Monoclinic LaY4AlO9 from first principles

LaY4AlO9 was built from LaY4LuO9 (Cm; itself made from Y2O3 by substitution) by replacing Lu by Al.

Method
VASP relaxed the cell in r2SCAN, with PBE PAW potentials (O, Al, Y_sv, La), a 520 eV cutoff, Gaussian smearing of 0.02 eV. That geometry also served for the hybrid HSE06 (VASP).

Computing times, on virtual CPUs of a shared Intel Xeon server
Method | k-points | One run
r2SCAN (VASP) | 7×7×3 | 2.9 min on 6 CPUs
SCAN (VASP) | 7×7×3 | 14 min on 2 CPUs
TASK (VASP) | 7×7×3 | 10 min on 2 CPUs
ωB97X (VASP) | 4×4×2 | 28 min on 16 CPUs
HSE06 (VASP) | 4×4×2 | 28 min on 16 CPUs
One run is the wall time to compute the 15-atom cell from scratch, at fixed geometry with those k-points, plus any analysis of its bands, orbitals and charges, which differs between methods.

An atom moved by 1.3 Å as the cell relaxed, so its bonds may not be those that it was built with. The cell's proportions changed by 24% as it relaxed.

Structure
The crystal is monoclinic (Cm). Its primitive cell in POSCAR format:
LaY4AlO9
1.0
0 -3.5268 0
-6.8179 1.7634 0.6664
2.3053 0 -8.8163
O Y La Al
9 4 1 1
Direct
0.1669 0.3339 0.4158
0.8241 0.6482 0.9985
0.8006 0.6012 0.2991
0.4854 0.9708 0.3255
0.4928 0.9856 0.6401
0.4964 0.9928 0.9601
0.1762 0.3524 0.0551
0.1572 0.3143 0.7159
0.8308 0.6616 0.6734
0.6288 0.2576 0.5445
0.3398 0.6795 0.4477
0.0276 0.0551 0.8005
0.3211 0.6423 0.8406
0.0175 0.035 0.1846
0.7349 0.4697 0.0985

Properties
Band gap (eV): r2SCAN gives 4.22, HSE06 gives 5.22
Formation energy (eV/atom): r2SCAN gives −3.742
Volume per atom (Å³): r2SCAN gives 13.77

In r2SCAN the gap is direct; the valence edge is mainly O p. ωB97X typically makes a semiconductor's gap 4.2 eV too wide. The hybrid ωB97X in the program VASP disagrees on the band gap, giving 10.37 eV.

Stability
At 0 K, the machine-learned potential SevenNet-0 finds no imaginary vibration in a supercell of 30 atoms.